Relaxed structures: CoFe

In CoFe, every Fe atom was replaced by Al, Cu or Pd. Each began in the structure of CoFe, and the atoms and the lattice relaxed within its symmetry.

CoFe (P-6m2), relaxed in PBEsol (GPAW) (doubtful):
{"group": "P-6m2", "cell": {"a": 2.433, "c": 3.885}, "sites": [["Co", "1d", "1/3", "2/3", 0.5], ["Fe", "1a", 0, 0, 0]]}

CoFe (P-6m2), relaxed in r2SCAN+rVV10 (VASP) (doubtful):
{"group": "P-6m2", "cell": {"a": 2.423, "c": 3.87}, "sites": [["Co", "1d", "1/3", "2/3", 0.5], ["Fe", "1a", 0, 0, 0]]}

CoFe (P-6m2), relaxed in WC (SIESTA) (doubtful):
{"group": "P-6m2", "cell": {"a": 2.431, "c": 3.877}, "sites": [["Co", "1d", "1/3", "2/3", 0.5], ["Fe", "1a", 0, 0, 0]]}

CoAl (P-6m2), spin-polarized, relaxed in r2SCAN+rVV10 (VASP):
{"group": "P-6m2", "cell": {"a": 2.699, "c": 3.787}, "sites": [["Al", "1a", 0, 0, 0], ["Co", "1d", "1/3", "2/3", 0.5]]}

CoCu (P-6m2), spin-polarized, relaxed in r2SCAN+rVV10 (VASP):
{"group": "P-6m2", "cell": {"a": 2.467, "c": 4.234}, "sites": [["Co", "1d", "1/3", "2/3", 0.5], ["Cu", "1a", 0, 0, 0]]}

CoCu (P-6m2), spin-polarized, relaxed in WC (SIESTA):
{"group": "P-6m2", "cell": {"a": 2.46, "c": 4.175}, "sites": [["Co", "1d", "1/3", "2/3", 0.5], ["Cu", "1a", 0, 0, 0]]}

CoPd (P-6m2), spin-polarized, relaxed in PBE (VASP):
{"group": "P-6m2", "cell": {"a": 2.694, "c": 4.257}, "sites": [["Co", "1d", "1/3", "2/3", 0.5], ["Pd", "1a", 0, 0, 0]]}

CoPd (P-6m2), spin-polarized, relaxed in r2SCAN+rVV10 (VASP):
{"group": "P-6m2", "cell": {"a": 2.665, "c": 4.224}, "sites": [["Co", "1d", "1/3", "2/3", 0.5], ["Pd", "1a", 0, 0, 0]]}

CoPd (P-6m2), held on the lattice of CoFe, spin-polarized, relaxed in PBE (VASP):
{"group": "P-6m2", "cell": {"a": 2.455, "c": 3.919}, "sites": [["Co", "1d", "1/3", "2/3", 0.5], ["Pd", "1a", 0, 0, 0]]}

CoPd (P-6m2), held on the lattice of CoFe, spin-polarized, relaxed in PBEsol (GPAW):
{"group": "P-6m2", "cell": {"a": 2.433, "c": 3.885}, "sites": [["Co", "1d", "1/3", "2/3", 0.5], ["Pd", "1a", 0, 0, 0]]}

CoPd (P-6m2), held on the lattice of CoFe, spin-polarized, relaxed in r2SCAN+rVV10 (VASP):
{"group": "P-6m2", "cell": {"a": 2.423, "c": 3.87}, "sites": [["Co", "1d", "1/3", "2/3", 0.5], ["Pd", "1a", 0, 0, 0]]}
